Relaxed structures: CdZn3O4

The Zn and Cd atoms of CdZn3O4 were arranged in different patterns on the sites that they share. All patterns used one cell of 16 atoms with 8 of these sites, and the atoms and the lattice relaxed.

CdZn3O4 (P1), relaxed in PBEsol (VASP):
16
Lattice="-3.3898 -1.6545 -5.0665 -6.1384 1.6546 0.002 -0.0001 6.618 0.0001" pbc="T T T"
O -6.249 1.655 -4.43
O -6.249 4.964 -4.43
O -3.065 -0.001 -3.952
O -3.065 3.308 -3.952
Cd -4.329 1.654 -3.416
Cd -4.329 4.963 -3.416
Zn -7.548 1.654 -2.912
Zn -7.548 4.963 -2.911
O -1.343 1.654 -1.761
O -1.343 4.963 -1.761
O -4.709 1.655 -1.281
O -4.709 4.964 -1.281
Zn -5.687 3.31 -0.828
Zn -5.687 6.619 -0.828
Zn -2.901 1.655 -0.465
Zn -2.901 4.964 -0.465

CdZn3O4 (Cm), P1 order with 46% unlike pairs, relaxed in PBEsol (VASP):
{"group": "Cm", "cell": {"a": 10.719, "b": 6.643, "c": 7.856, "beta": 132.67}, "sites": [["Cd", "2a", 0.3259, 0, 0.67], ["Cd", "2a", 0.4248, 0, 0.3376], ["O", "2a", 0.1176, 0, 0.6607], ["O", "2a", 0.1674, 0.5, 0.6927], ["O", "2a", 0.2105, 0, 0.314], ["O", "2a", 0.2201, 0.5, 0.3311], ["O", "4b", 0.3922, 0.2687, 0.154], ["O", "4b", 0.4892, 0.2619, 0.8451], ["Zn", "2a", 0.344, 0.5, 0.6718], ["Zn", "2a", 0.4059, 0.5, 0.3249], ["Zn", "4b", 0.0814, 0.2484, 0.1634], ["Zn", "4b", 0.1685, 0.2531, 0.8361]]}

CdZn3O4 (P1), P1 order with 42% unlike pairs, relaxed in PBEsol (VASP):
16
Lattice="-3.3987 -1.6885 -5.0992 -6.0979 1.6519 -0.0238 0.0114 6.6494 0.0266" pbc="T T T"
O -6.065 1.604 -4.373
O -6.238 4.975 -4.426
O -3.245 3.2 -3.982
O -3.158 0.092 -3.804
Zn -4.291 1.627 -3.406
Cd -4.327 4.985 -3.394
Zn -7.508 1.629 -2.963
Zn -7.632 4.97 -3.009
O -1.495 1.668 -1.877
O -1.311 4.947 -1.798
O -4.601 1.546 -1.458
O -4.502 5.087 -1.253
Cd -5.683 3.33 -0.87
Zn -5.635 6.622 -0.855
Zn -2.89 1.664 -0.461
Zn -2.754 4.972 -0.388
